Relaxed structures from a DFT study of Zn on Y's site in Y3Al5O12 (Ia-3d)

They can include metastable forms and reference structures, such as a clean host or a free molecule. Learned potentials proposed many of the starting structures, and made any amorphous part.

A periodic cell (Al40O96Y23Zn, charge -1), relaxed in r2SCAN:
160
Lattice="0 0 -12.0104 0 12.0104 0 12.0104 0 0" pbc="T T T"
Y 2.969 1.472 -11.964
Al 9.008 1.495 -12.002
Y 9.017 4.498 -11.999
Al 0.002 5.995 -12.008
Y 2.997 7.5 -12.009
Y 9.022 10.508 -12.004
Al 0.031 11.994 -11.985
Al 5.995 12.005 -12.004
O 0.597 7.78 -11.662
O 5.399 1.779 -11.631
O 6.609 4.21 -11.638
O 11.392 10.207 -11.649
O 1.789 11.614 -11.501
O 7.788 0.361 -11.4
O 4.223 5.628 -11.413
O 10.22 6.372 -11.406
O 9.614 2.623 -10.788
O 2.393 3.38 -10.792
O 8.403 8.64 -10.797
O 3.622 9.37 -10.811
Y 0.033 2.957 -10.483
Al 6.005 2.993 -10.504
Y 5.992 9.014 -10.51
Al 12.004 8.991 -10.52
O 11.736 0.608 -10.204
O 0.372 5.408 -10.221
O 6.375 6.611 -10.224
O 5.606 11.408 -10.211
O 3.28 1.2 -9.611
O 8.635 4.788 -9.614
O 2.654 7.206 -9.625
O 9.407 10.807 -9.61
O 7.225 2.391 -9.371
O 4.784 3.587 -9.376
O 10.783 8.393 -9.383
O 1.214 9.522 -9.404
Zn 1.501 0.032 -8.972
Al 4.422 -0.001 -9.008
Al 10.591 0 -9.009
Al 2.974 2.981 -8.992
Al 9.018 2.995 -9.003
Al 1.51 6.006 -9.008
Y 4.504 6.006 -9.007
Al 7.507 6.004 -9.008
Y 10.514 6.005 -9.008
Al 2.972 9.034 -9.024
Al 9.019 9.014 -9.013
Y 7.507 12.009 -9.009
O 1.215 2.484 -8.608
O 10.784 3.616 -8.633
O 4.783 8.425 -8.64
O 7.226 9.617 -8.646
O 9.407 1.202 -8.407
O 2.653 4.804 -8.39
O 8.635 7.221 -8.401
O 3.278 10.814 -8.4
O 5.606 0.601 -7.805
O 6.375 5.399 -7.793
O 0.372 6.602 -7.795
O 11.733 11.408 -7.808
Y 5.992 2.995 -7.507
Al 12.003 3.02 -7.495
Al 6.005 9.016 -7.513
Y 0.034 9.053 -7.536
O 3.622 2.641 -7.205
O 8.403 3.368 -7.219
O 2.394 8.63 -7.222
O 9.614 9.386 -7.229
O 10.22 5.637 -6.61
O 4.223 6.381 -6.602
O 7.788 11.647 -6.616
O 1.787 0.399 -6.53
O 11.391 1.803 -6.367
O 0.597 4.23 -6.354
O 6.609 7.799 -6.379
O 5.4 10.23 -6.384
Y 2.97 10.535 -6.05
Al 0.028 0.016 -6.028
Al 5.995 0.004 -6.013
Al 3.01 1.512 -5.989
Y 9.021 1.501 -6.013
Y 2.998 4.51 -6.007
Al 9.005 4.505 -6.007
Al 0.003 6.015 -6.008
Al 6.007 6.008 -6.006
Al 3.005 7.518 -6.003
Y 9.018 7.511 -6.017
Al 9.009 10.514 -6.014
O 11.402 7.797 -5.651
O 6.61 1.788 -5.639
O 5.407 4.221 -5.631
O 0.61 10.226 -5.628
O 4.229 0.374 -5.392
O 7.793 5.641 -5.402
O 1.793 6.382 -5.395
O 10.229 11.642 -5.421
O 2.405 2.653 -4.778
O 9.606 3.377 -4.787
O 3.612 8.653 -4.795
O 8.404 9.38 -4.798
Y 0.005 3.001 -4.498
Al 6.008 3 -4.503
Y 5.996 9.019 -4.51
Al 12.009 9.006 -4.516
O 0.351 0.617 -4.205
O 11.638 5.408 -4.217
O 5.64 6.612 -4.216
O 6.378 11.403 -4.22
O 8.639 1.215 -3.609
O 3.375 4.79 -3.599
O 9.374 7.218 -3.611
O 2.631 10.797 -3.6
O 4.793 2.398 -3.371
O 7.22 3.605 -3.367
O 1.211 8.397 -3.381
O 10.791 9.604 -3.38
Al 1.493 -0.001 -3.002
Y 4.499 -0.001 -3.002
Al 7.507 -0.001 -3.004
Y 10.509 0 -3.002
Al 3.001 2.999 -2.992
Al 9.007 3.001 -2.999
Y 1.501 6.004 -3.003
Al 4.507 6.004 -3.003
Y 7.507 6.004 -3.003
Al 10.507 6.005 -3.003
Al 3.001 9.009 -3.013
Al 9.007 9.007 -3.007
O 10.791 2.405 -2.626
O 1.21 3.612 -2.626
O 7.221 8.403 -2.64
O 4.794 9.611 -2.635
O 2.631 1.212 -2.406
O 9.374 4.791 -2.396
O 3.375 7.219 -2.407
O 8.639 10.794 -2.397
O 6.379 0.606 -1.787
O 5.639 5.396 -1.789
O 11.638 6.6 -1.788
O 0.348 11.393 -1.803
Y 5.996 2.99 -1.496
Al 12.008 3.005 -1.49
Y 0.006 9.009 -1.508
Al 6.009 9.007 -1.504
O 8.405 2.629 -1.208
O 3.612 3.356 -1.211
O 9.607 8.632 -1.22
O 2.407 9.355 -1.228
O 10.23 0.368 -0.583
O 1.793 5.627 -0.611
O 7.793 6.368 -0.604
O 4.232 11.635 -0.615
O 0.609 1.786 -0.377
O 11.401 4.213 -0.355
O 5.407 7.787 -0.375
O 6.611 10.22 -0.367
Al 3.005 4.491 -0.002
Al 6.006 6.001 0
Al 9.005 7.503 0
Al 3.011 10.498 -0.018

A periodic cell (Al20O48Y11Zn, charge -1), relaxed in r2SCAN:
80
Lattice="6.0052 6.0052 -6.0052 6.0052 6.0052 6.0052 6.0052 -6.0052 -6.0052" pbc="T T T"
O 11.702 0.639 -10.248
Al 10.595 0.001 -9.043
O 13.22 2.448 -8.609
O 9.407 1.196 -8.44
Al 11.988 3.022 -7.506
O 8.412 3.334 -7.255
O 7.784 -0.379 -6.636
O 6.599 -4.207 -6.417
O 11.386 1.796 -6.386
O 12.605 4.226 -6.372
Al 9.012 4.488 -6.054
Al 9.001 -1.515 -6.034
Al 12.015 0.008 -6.028
Y 9.005 1.491 -6.023
Y 15.02 4.509 -6.015
Al 6.033 5.994 -5.998
O 6.588 1.77 -5.69
O 7.791 5.619 -5.595
O 10.227 -0.386 -5.446
O 13.793 6.37 -5.405
O 8.386 -2.63 -4.81
O 14.404 2.655 -4.797
O 9.609 3.373 -4.819
Y 6.014 -3.046 -4.51
Al 5.989 2.973 -4.537
Y 11.989 3.012 -4.517
O 6.374 -0.596 -4.24
O 12.362 0.612 -4.227
O 11.6 5.41 -4.226
O 8.661 1.19 -3.645
O 15.416 4.797 -3.611
O 9.279 7.208 -3.615
O 4.763 2.382 -3.401
O 7.208 3.446 -3.407
O 13.219 8.392 -3.395
Al 8.984 -3.014 -3.015
Y 4.5 0 -3.019
Al 7.506 0.002 -3.027
Y 10.501 -0.005 -3.021
Al 8.964 3.031 -3.032
Al 15.013 3.005 -3.014
Al 10.416 5.992 -3.023
Y 13.51 6.003 -3.021
O 4.781 -2.397 -2.651
O 10.772 2.428 -2.651
O 13.217 3.621 -2.654
Zn 7.521 6.244 -2.725
O 8.64 -1.212 -2.409
O 2.616 1.213 -2.424
O 9.278 4.807 -2.388
O 6.381 0.598 -1.805
O 5.732 5.419 -1.821
O 11.6 6.586 -1.823
Y 6.026 3.029 -1.551
Al 11.996 3.016 -1.523
Y 11.998 9.008 -1.528
O 8.395 2.615 -1.221
O 3.604 3.366 -1.238
O 9.617 8.641 -1.225
O 4.235 -0.384 -0.638
O 10.226 0.37 -0.606
O 7.785 6.418 -0.554
O 11.391 4.216 -0.382
Al 5.993 0.006 -0.015
Y 2.968 1.468 0.009
Al 9.006 1.498 -0.007
Y 8.984 4.51 -0.045
Al 11.993 5.994 -0.028
Al 9.019 7.526 0.009
O 5.393 1.781 0.346
O 6.609 4.218 0.36
O 11.392 10.21 0.352
O 10.219 6.373 0.593
O 9.606 2.638 1.197
Al 5.998 2.991 1.473
O 8.627 4.785 2.389
O 4.771 3.577 2.601
Al 9.012 2.988 2.977
Al 7.492 5.998 2.989
O 6.337 5.375 4.172

A periodic cell (Al40O96Y23Zn, charge -1), relaxed in r2SCAN:
160
Lattice="0 0 -12.0104 0 12.0104 0 12.0104 0 0" pbc="T T T"
Y 2.967 1.461 -11.964
Al 9.007 1.494 -12.005
Al 3.001 4.489 -12.008
Y 9.012 4.498 -12.005
Y 3 7.495 -12.003
Y 9.021 10.508 -12.004
Al 0.032 11.998 -11.983
Al 5.996 12.006 -12.004
O 0.594 7.778 -11.674
O 5.399 1.78 -11.629
O 6.609 4.211 -11.635
O 11.391 10.207 -11.649
O 1.787 11.618 -11.558
O 7.788 0.362 -11.399
O 4.222 5.622 -11.413
O 10.216 6.373 -11.409
O 9.605 2.629 -10.793
O 2.386 3.376 -10.785
O 8.4 8.642 -10.797
O 3.619 9.371 -10.81
Y 0.017 2.956 -10.491
Al 6.005 2.994 -10.503
Y 5.991 9.016 -10.51
Al 12.001 8.984 -10.525
O 11.71 0.635 -10.225
O 0.37 5.411 -10.226
O 6.374 6.609 -10.222
O 5.604 11.408 -10.21
O 3.283 1.205 -9.59
O 8.637 4.79 -9.614
O 2.665 7.193 -9.629
O 9.409 10.808 -9.609
O 7.224 2.393 -9.37
O 4.785 3.591 -9.373
O 10.775 8.391 -9.39
O 1.213 9.461 -9.401
Y 7.507 0 -9.008
Al 10.595 0.006 -9.023
Al 2.986 2.992 -8.995
Al 9.017 2.995 -9.007
Al 1.508 6.007 -9.013
Y 4.503 6.005 -9.008
Al 7.508 6.005 -9.007
Y 10.516 6.01 -9.011
Al 2.968 9.035 -9.022
Al 9.017 9.016 -9.013
Al 4.42 11.999 -9.004
Zn 1.51 0.249 -8.73
O 1.215 2.444 -8.59
O 10.788 3.616 -8.635
O 4.784 8.422 -8.642
O 7.226 9.619 -8.646
O 9.408 1.204 -8.41
O 2.642 4.795 -8.392
O 8.633 7.222 -8.398
O 3.287 10.806 -8.376
O 5.605 0.598 -7.804
O 6.376 5.397 -7.792
O 0.373 6.601 -7.796
O 11.738 11.432 -7.808
Y 5.999 2.993 -7.505
Al 11.994 3.023 -7.49
Al 6.005 9.015 -7.514
Y 0.035 9.052 -7.547
O 3.623 2.645 -7.203
O 8.406 3.37 -7.221
O 2.397 8.627 -7.214
O 9.616 9.39 -7.228
O 1.788 0.418 -6.557
O 10.22 5.638 -6.612
O 4.223 6.377 -6.605
O 7.788 11.649 -6.615
O 11.39 1.804 -6.362
O 0.6 4.229 -6.357
O 6.607 7.797 -6.381
O 5.404 10.227 -6.38
Al 0.015 0.014 -6.013
Al 5.996 0.002 -6.013
Al 3.02 1.52 -5.982
Y 9.013 1.503 -6.016
Y 3.002 4.513 -6.003
Al 9.006 4.507 -6.008
Al 0.001 6.018 -6.01
Al 6.007 6.007 -6.006
Al 3.008 7.511 -6.001
Y 9.017 7.516 -6.016
Y 2.985 10.525 -6.045
Al 9.007 10.516 -6.015
O 11.406 7.799 -5.653
O 6.606 1.787 -5.638
O 5.406 4.219 -5.632
O 0.614 10.233 -5.633
O 4.224 0.373 -5.391
O 7.794 5.642 -5.404
O 1.792 6.379 -5.395
O 10.228 11.645 -5.42
O 2.402 2.653 -4.779
O 9.606 3.376 -4.79
O 3.615 8.648 -4.794
O 8.403 9.383 -4.798
Y 0 3.006 -4.496
Al 6.006 3.001 -4.502
Al -0.001 9.01 -4.519
Y 6.001 9.013 -4.511
O 0.359 0.617 -4.211
O 11.639 5.408 -4.221
O 5.638 6.609 -4.217
O 6.375 11.405 -4.219
O 8.636 1.217 -3.612
O 3.373 4.788 -3.6
O 9.373 7.22 -3.613
O 2.63 10.793 -3.599
O 4.792 2.397 -3.37
O 7.218 3.606 -3.367
O 1.213 8.399 -3.386
O 10.789 9.606 -3.386
Al 7.505 0.002 -3.005
Y 10.508 0 -3.002
Al 3 2.998 -2.99
Al 9.005 3.003 -3.002
Y 1.501 6.005 -3.004
Al 4.506 6 -3.002
Y 7.506 6.005 -3.004
Al 10.506 6.007 -3.008
Al 3.004 9.005 -3.012
Al 9.008 9.009 -3.007
Al 1.493 12.006 -3
Y 4.496 12.008 -2.997
O 10.789 2.405 -2.632
O 1.209 3.615 -2.63
O 7.221 8.404 -2.638
O 4.796 9.61 -2.636
O 2.628 1.212 -2.408
O 9.374 4.792 -2.4
O 3.372 7.214 -2.409
O 8.637 10.796 -2.401
O 6.38 0.61 -1.787
O 5.639 5.395 -1.789
O 11.64 6.599 -1.795
O 0.336 11.388 -1.815
Y 5.994 2.993 -1.492
Al 12.004 3.008 -1.498
Y 0.002 9.015 -1.513
Al 6.008 9.006 -1.501
O 8.404 2.628 -1.212
O 3.605 3.356 -1.209
O 9.607 8.636 -1.22
O 2.408 9.345 -1.23
O 10.225 0.367 -0.594
O 1.789 5.623 -0.61
O 7.79 6.371 -0.604
O 4.238 11.629 -0.617
O 0.606 1.795 -0.385
O 11.397 4.213 -0.359
O 5.405 7.788 -0.372
O 6.612 10.221 -0.367
Al 6.004 6.001 0.001
Al 12.008 5.996 -0.003
Al 9.003 7.508 -0.002
Al 3.01 10.494 -0.024

A periodic cell (Al20O48Y11Zn, net moment 1 μB), relaxed in HSE06:
80
Lattice="6.0052 6.0052 -6.0052 6.0052 6.0052 6.0052 6.0052 -6.0052 -6.0052" pbc="T T T"
O 11.726 0.651 -10.207
Al 9.007 -2.997 -8.995
Al 10.594 -0.008 -9.031
O 13.22 2.491 -8.6
O 9.414 1.192 -8.423
Al 11.983 3.04 -7.492
O 8.421 3.335 -7.233
O 7.793 -0.371 -6.622
O 6.628 -4.209 -6.381
O 11.406 1.784 -6.394
O 12.611 4.226 -6.35
Y 9.023 1.493 -6.051
Al 9.004 -1.511 -6.013
Al 9.025 4.482 -6.02
Y 15.018 4.522 -5.998
Al 6.044 6.002 -5.97
Al 11.995 6.006 -5.989
O 6.583 1.769 -5.698
O 7.791 5.59 -5.533
O 10.224 -0.366 -5.428
O 13.797 6.373 -5.392
O 8.396 -2.629 -4.793
O 14.427 2.658 -4.788
O 9.659 3.346 -4.809
Al 5.904 2.922 -4.582
Y 6.007 -3.027 -4.499
Y 12.028 2.994 -4.516
O 6.363 -0.585 -4.218
O 12.37 0.607 -4.224
O 11.609 5.413 -4.205
O 8.596 1.262 -3.608
O 15.414 4.795 -3.598
O 9.258 7.204 -3.57
O 7.287 3.313 -3.474
O 4.793 2.388 -3.355
O 13.222 8.395 -3.37
Al 8.999 -2.989 -3.003
Y 4.482 -0.019 -2.994
Al 7.484 0.008 -2.998
Y 10.527 -0.005 -2.992
Al 9.119 3.025 -2.98
Al 10.414 5.988 -3.007
Y 13.509 6.006 -3.005
Zn 7.473 6.429 -2.702
O 4.784 -2.384 -2.641
O 10.83 2.379 -2.635
O 13.226 3.621 -2.646
O 8.657 -1.173 -2.411
O 2.626 1.213 -2.41
O 9.318 4.759 -2.384
O 5.771 5.367 -1.851
O 6.361 0.607 -1.781
O 11.603 6.587 -1.814
Y 5.998 2.989 -1.475
Al 12.033 3.007 -1.498
Y 12.012 9.015 -1.532
O 8.41 2.62 -1.217
O 3.615 3.356 -1.207
O 9.62 8.669 -1.208
O 4.227 -0.373 -0.61
O 10.233 0.371 -0.58
O 7.797 6.419 -0.582
O 11.405 4.204 -0.366
Y 2.957 1.454 0.043
Al 9.011 1.503 0.012
Y 8.99 4.516 -0.043
Al 6.024 6.005 -0.018
Al 11.993 5.987 -0.024
Al 9.022 7.53 0.005
O 5.392 1.795 0.371
O 6.611 4.21 0.363
O 11.394 10.214 0.374
O 10.216 6.377 0.603
O 9.61 2.652 1.206
Al 6.01 3 1.5
O 8.63 4.789 2.397
O 4.783 3.594 2.621
Al 9.015 2.994 2.989
Al 7.499 6.002 2.998
O 6.337 5.386 4.184

A periodic cell (Al20O48Y11Zn, charge -1), relaxed in HSE06:
80
Lattice="6.0052 6.0052 -6.0052 6.0052 6.0052 6.0052 6.0052 -6.0052 -6.0052" pbc="T T T"
O 11.745 0.609 -10.205
Al 10.596 -0.001 -9.013
Al 14.984 2.982 -8.999
O 13.22 2.505 -8.621
O 9.409 1.196 -8.422
Al 12.002 3.025 -7.495
O 8.414 3.339 -7.231
O 7.798 -0.368 -6.622
O 6.614 -4.207 -6.385
O 11.4 1.801 -6.371
O 12.607 4.225 -6.345
Al 9.014 -1.508 -6.02
Y 9.02 1.494 -6.013
Al 9.019 4.488 -6.03
Y 15.025 4.511 -6.004
Al 6.039 5.993 -5.986
O 6.602 1.779 -5.671
O 7.803 5.615 -5.512
O 10.234 -0.373 -5.433
O 13.803 6.37 -5.393
O 8.403 -2.627 -4.803
O 14.419 2.662 -4.787
O 9.621 3.363 -4.806
Y 6.029 -3.034 -4.484
Al 5.999 2.982 -4.521
Y 12.001 3.006 -4.502
O 6.379 -0.596 -4.218
O 12.359 0.616 -4.203
O 11.613 5.417 -4.202
O 8.663 1.196 -3.625
O 15.414 4.806 -3.595
O 9.274 7.198 -3.612
O 4.786 2.389 -3.377
O 7.214 3.505 -3.393
O 13.223 8.393 -3.372
Al 3.013 -3.01 -3.012
Y 4.506 -0.001 -3.004
Al 7.515 0 -3.005
Y 10.509 -0.001 -3.006
Al 3.013 3.008 -3
Al 8.978 3.022 -3.017
Zn 7.509 6.009 -2.984
Al 10.425 6.005 -3.006
Y 13.514 6.005 -3.005
O 4.785 -2.39 -2.635
O 10.787 2.426 -2.635
O 13.222 3.616 -2.64
O 8.664 -1.195 -2.387
O 2.632 1.211 -2.411
O 9.279 4.809 -2.395
O 6.379 0.596 -1.793
O 5.736 5.394 -1.811
O 11.612 6.592 -1.808
Y 6.03 3.029 -1.525
Al 12.008 3.013 -1.5
Y 12.002 9.002 -1.511
O 8.403 2.624 -1.206
O 3.613 3.361 -1.218
O 9.621 8.646 -1.204
O 4.226 -0.372 -0.617
O 10.236 0.371 -0.577
O 7.801 6.394 -0.515
O 11.403 4.216 -0.363
Al 5.998 0.005 0.004
Y 2.981 1.477 0.027
Al 9.014 1.504 0.009
Y 8.987 4.523 -0.032
Al 6.036 6.016 -0.024
Al 12.002 5.999 -0.009
Al 9.017 7.519 0.015
O 5.398 1.787 0.358
O 6.615 4.207 0.374
O 11.4 10.208 0.358
O 10.228 6.374 0.61
O 9.618 2.641 1.211
Al 6.003 2.991 1.494
O 8.637 4.792 2.403
O 4.782 3.576 2.628
Al 7.501 6.004 3
O 6.351 5.386 4.194

A periodic cell (Al20O48Y11Zn, net moment 1 μB), relaxed in HSE06:
80
Lattice="6.0052 6.0052 -6.0052 6.0052 6.0052 6.0052 6.0052 -6.0052 -6.0052" pbc="T T T"
O 11.733 0.647 -10.2
Al 10.58 -0.005 -9.029
Al 9.016 2.985 -9.007
Al 14.991 3.001 -8.985
O 13.205 2.497 -8.603
O 9.405 1.19 -8.42
Al 11.973 3.052 -7.488
O 8.419 3.329 -7.236
O 7.789 -0.387 -6.611
O 6.601 -4.193 -6.394
O 11.407 1.801 -6.378
O 12.612 4.231 -6.349
Al 9.009 -1.526 -6.01
Y 9.014 1.477 -6.03
Al 9.017 4.485 -6.035
Y 15.038 4.508 -5.994
Al 6.042 5.998 -5.99
O 6.609 1.782 -5.657
O 7.798 5.624 -5.592
O 10.232 -0.388 -5.424
O 13.81 6.374 -5.4
O 8.415 -2.665 -4.787
O 14.417 2.645 -4.795
O 9.615 3.351 -4.809
Y 6.007 -3.018 -4.512
Al 6.028 3.002 -4.509
Y 12.015 3.005 -4.509
O 6.369 -0.621 -4.225
O 12.375 0.615 -4.227
O 11.629 5.432 -4.217
O 8.666 1.153 -3.638
O 15.413 4.8 -3.611
O 9.194 7.106 -3.521
O 4.801 2.401 -3.377
O 7.26 3.492 -3.371
O 13.228 8.394 -3.377
Y 4.504 0.014 -2.999
Al 7.507 -0.022 -3.012
Y 10.516 -0.039 -3.021
Al 8.966 2.911 -3.047
Al 3.018 3.007 -3.007
Y 13.535 6 -3.01
Al 10.503 6.061 -3.029
Zn 7.332 6.447 -2.768
O 13.221 3.619 -2.655
O 4.779 -2.383 -2.646
O 10.781 2.429 -2.646
O 8.656 -1.212 -2.392
O 2.632 1.213 -2.411
O 9.511 4.692 -2.352
O 6.386 0.602 -1.803
O 5.717 5.426 -1.808
O 11.634 6.62 -1.804
Y 6.032 3.04 -1.533
Al 12.011 3.017 -1.516
Y 12.022 9.016 -1.499
O 8.424 2.639 -1.203
O 3.609 3.364 -1.224
O 9.619 8.647 -1.209
O 4.239 -0.382 -0.62
O 10.241 0.367 -0.588
O 7.813 6.385 -0.609
O 11.367 4.228 -0.399
Al 6.008 0.012 -0.009
Y 2.959 1.46 -0.014
Al 9.024 1.499 0.002
Al 6.016 6.011 -0.02
Al 12.003 6.009 -0.006
Al 9.023 7.515 0.003
Y 8.957 4.508 0.076
O 5.385 1.783 0.362
O 6.612 4.213 0.377
O 11.415 10.218 0.368
O 10.217 6.365 0.61
O 9.62 2.633 1.219
Al 6.007 2.982 1.492
O 8.634 4.792 2.398
O 4.773 3.536 2.626
Al 7.5 6.007 2.998
O 6.338 5.379 4.168

A periodic cell (Al20O48Y11Zn, charge +1, net moment 2 μB), relaxed in HSE06:
80
Lattice="6.0052 6.0052 -6.0052 6.0052 6.0052 6.0052 6.0052 -6.0052 -6.0052" pbc="T T T"
O 11.516 0.665 -10.307
Al 8.999 -3.004 -8.989
Al 10.521 -0.04 -8.955
Al 9.021 2.998 -9.01
O 13.21 2.417 -8.633
O 9.397 1.192 -8.389
Al 11.99 3.013 -7.505
O 8.412 3.355 -7.225
O 7.79 -0.372 -6.62
O 6.609 -4.209 -6.362
O 11.412 1.776 -6.392
O 12.612 4.214 -6.372
Al 9.007 -1.506 -6.022
Y 9.005 1.506 -6.032
Al 8.998 4.492 -5.994
Y 15.008 4.509 -6.006
Al 11.992 5.996 -5.992
O 6.584 1.767 -5.703
O 10.231 -0.36 -5.458
O 7.746 5.608 -5.49
O 13.803 6.363 -5.398
O 8.4 -2.617 -4.792
O 14.427 2.664 -4.779
O 9.65 3.358 -4.794
Al 5.901 2.919 -4.589
Y 6.045 -2.919 -4.504
Y 12.028 3 -4.517
O 6.369 -0.594 -4.216
O 12.364 0.609 -4.22
O 11.617 5.393 -4.214
O 8.592 1.259 -3.609
O 15.394 4.789 -3.582
O 9.29 7.204 -3.575
O 7.29 3.283 -3.485
O 4.786 2.39 -3.358
O 13.234 8.405 -3.386
Al 9.009 -2.996 -3.007
Y 4.484 -0.011 -2.979
Al 7.487 0.006 -2.993
Y 10.514 -0.015 -3.033
Al 9.118 3.03 -2.976
Al 10.442 5.983 -3.018
Y 13.49 6.004 -3.01
O 4.795 -2.38 -2.644
O 10.821 2.381 -2.635
O 13.224 3.613 -2.638
Zn 7.672 6.375 -2.541
O 8.65 -1.186 -2.411
O 2.621 1.207 -2.4
O 9.291 4.793 -2.385
O 5.863 5.425 -1.957
O 6.362 0.607 -1.78
O 11.608 6.596 -1.82
Y 6.016 2.955 -1.484
Al 12.026 3.003 -1.498
Y 12.009 8.992 -1.548
O 8.424 2.629 -1.208
O 3.636 3.367 -1.212
O 9.61 8.649 -1.213
O 4.204 -0.368 -0.591
O 10.241 0.361 -0.581
O 7.818 6.413 -0.515
O 11.402 4.22 -0.379
Y 2.958 1.474 0.042
Al 9.014 1.494 0.01
Y 9.008 4.506 -0.01
Al 6.034 6.021 0.002
Al 11.998 6.001 -0.032
Al 9.047 7.534 0.04
O 6.591 4.22 0.334
O 5.396 1.785 0.37
O 11.398 10.21 0.352
O 10.234 6.374 0.618
O 9.649 2.611 1.222
Al 6.01 3.004 1.488
O 8.637 4.782 2.384
O 4.785 3.598 2.612
Al 7.508 6.002 2.979
O 6.34 5.384 4.157
Al 6.05 5.969 5.914

A periodic cell (Al20O48Y11Zn, charge +3, net moment 2 μB), relaxed in HSE06:
80
Lattice="6.0052 6.0052 -6.0052 6.0052 6.0052 6.0052 6.0052 -6.0052 -6.0052" pbc="T T T"
O 11.502 0.645 -10.305
Al 9.031 -2.978 -9.012
Al 9.012 2.99 -9
Al 10.503 -0.048 -8.941
O 13.183 2.46 -8.63
O 9.396 1.198 -8.392
Al 11.956 3.028 -7.492
O 8.431 3.34 -7.203
O 7.786 -0.373 -6.614
O 11.438 1.758 -6.393
O 12.564 4.223 -6.354
O 6.662 -4.314 -6.318
Al 9.002 -1.498 -6.002
Y 9.013 1.463 -6.04
Al 9.085 4.372 -5.951
Y 14.944 4.513 -6.05
Al 11.987 6.005 -5.983
O 6.584 1.807 -5.672
O 10.243 -0.376 -5.438
O 13.77 6.393 -5.43
O 7.666 5.044 -4.974
O 8.405 -2.642 -4.792
O 14.46 2.653 -4.788
O 9.752 3.268 -4.77
Al 5.932 3.059 -4.638
Y 6.038 -2.908 -4.497
Y 12.081 2.959 -4.499
O 6.377 -0.607 -4.225
O 12.39 0.592 -4.21
O 11.639 5.424 -4.217
O 7.354 4.026 -3.959
O 8.608 1.23 -3.602
O 15.382 4.793 -3.59
O 9.182 7.094 -3.572
O 4.915 2.488 -3.352
O 13.233 8.404 -3.379
Y 10.509 -0.052 -3.057
Al 10.513 6.074 -3.05
Al 8.978 -2.984 -2.991
Y 4.508 -0.008 -3.013
Al 7.48 0.008 -2.988
Al 9.171 2.889 -3.034
Y 13.51 6 -3.012
O 4.777 -2.372 -2.653
O 10.857 2.344 -2.597
O 13.252 3.58 -2.62
Zn 7.497 6.495 -2.524
O 8.628 -1.204 -2.412
O 2.684 1.231 -2.409
O 9.532 4.699 -2.356
O 5.829 5.433 -1.917
O 6.325 0.598 -1.773
O 11.622 6.626 -1.807
Al 12.077 2.949 -1.476
Y 5.992 2.987 -1.451
Y 12.006 8.976 -1.544
O 8.349 2.691 -1.315
O 3.642 3.377 -1.198
O 9.584 8.626 -1.245
O 10.161 0.408 -0.657
O 7.838 6.383 -0.554
O 4.092 -0.344 -0.516
O 11.402 4.193 -0.405
Al 11.845 -0.027 -0.117
Al 8.942 1.53 -0.055
Y 3.017 1.555 -0.017
Al 6.037 6.018 0.015
Al 12.008 6.017 -0.017
Al 9.063 7.522 0.019
Y 8.976 4.511 0.088
O 11.272 10.247 0.265
O 5.364 1.809 0.372
O 6.609 4.218 0.357
O 10.237 6.356 0.626
O 9.62 2.601 1.187
Al 6.012 3.009 1.502
O 8.639 4.788 2.393
O 4.769 3.575 2.623
Al 7.533 6.022 3.007
O 6.404 5.41 4.23

A periodic cell (Al20O48Y11Zn, charge +2, net moment 1 μB), relaxed in HSE06:
80
Lattice="6.0052 6.0052 -6.0052 6.0052 6.0052 6.0052 6.0052 -6.0052 -6.0052" pbc="T T T"
O 11.667 0.637 -10.263
Al 9.038 -2.969 -9.02
Al 10.577 -0.014 -9.037
O 13.19 2.493 -8.614
O 9.416 1.193 -8.425
Al 11.958 3.037 -7.491
O 8.445 3.32 -7.213
O 7.788 -0.377 -6.612
O 6.676 -4.288 -6.355
O 11.431 1.762 -6.399
O 12.561 4.229 -6.347
Y 9.038 1.438 -6.064
Al 8.999 -1.504 -5.991
Al 9.117 4.343 -5.966
Y 14.955 4.517 -6.04
Al 11.989 6.013 -5.981
O 6.587 1.812 -5.665
O 10.238 -0.387 -5.415
O 13.769 6.402 -5.43
O 7.724 4.972 -4.984
O 8.406 -2.652 -4.786
O 14.454 2.647 -4.798
O 9.771 3.235 -4.785
Al 5.947 3.064 -4.623
Y 5.99 -3.022 -4.496
Y 12.081 2.952 -4.503
O 6.369 -0.6 -4.225
O 12.39 0.592 -4.204
O 11.638 5.44 -4.213
O 7.394 3.998 -3.926
O 8.613 1.223 -3.601
O 15.4 4.8 -3.606
O 9.178 7.1 -3.578
O 13.224 8.398 -3.366
O 4.917 2.493 -3.346
Al 8.969 -2.983 -2.986
Y 4.502 -0.014 -3.023
Al 7.478 0.002 -2.993
Y 10.517 -0.046 -3.025
Al 9.158 2.889 -3.048
Y 13.535 6.003 -3.008
Al 10.513 6.094 -3.047
Al 15.012 8.988 -3.009
Zn 7.36 6.489 -2.661
O 4.766 -2.376 -2.647
O 10.852 2.365 -2.601
O 13.255 3.597 -2.63
O 8.633 -1.197 -2.406
O 2.686 1.239 -2.415
O 9.549 4.696 -2.365
O 6.323 0.591 -1.773
O 5.751 5.389 -1.84
O 11.626 6.627 -1.801
Al 12.075 2.973 -1.484
Y 12.014 8.997 -1.528
Y 5.973 3.022 -1.441
O 8.335 2.693 -1.331
O 3.623 3.364 -1.191
O 9.594 8.637 -1.243
O 10.155 0.416 -0.663
O 7.819 6.386 -0.607
O 4.099 -0.349 -0.524
O 11.399 4.189 -0.392
Al 8.937 1.542 -0.063
Al 11.826 0.02 -0.001
Y 3 1.542 -0.011
Al 6.025 6.004 -0.015
Al 12.004 6.006 -0.005
Al 9.038 7.518 -0.009
Y 8.961 4.527 0.074
O 11.272 10.248 0.288
O 5.358 1.815 0.377
O 6.618 4.212 0.383
O 10.221 6.366 0.62
O 9.567 2.642 1.169
Al 6.01 3.007 1.517
O 8.627 4.794 2.409
O 4.773 3.579 2.636
Al 7.524 6.026 3.031
O 6.406 5.427 4.277
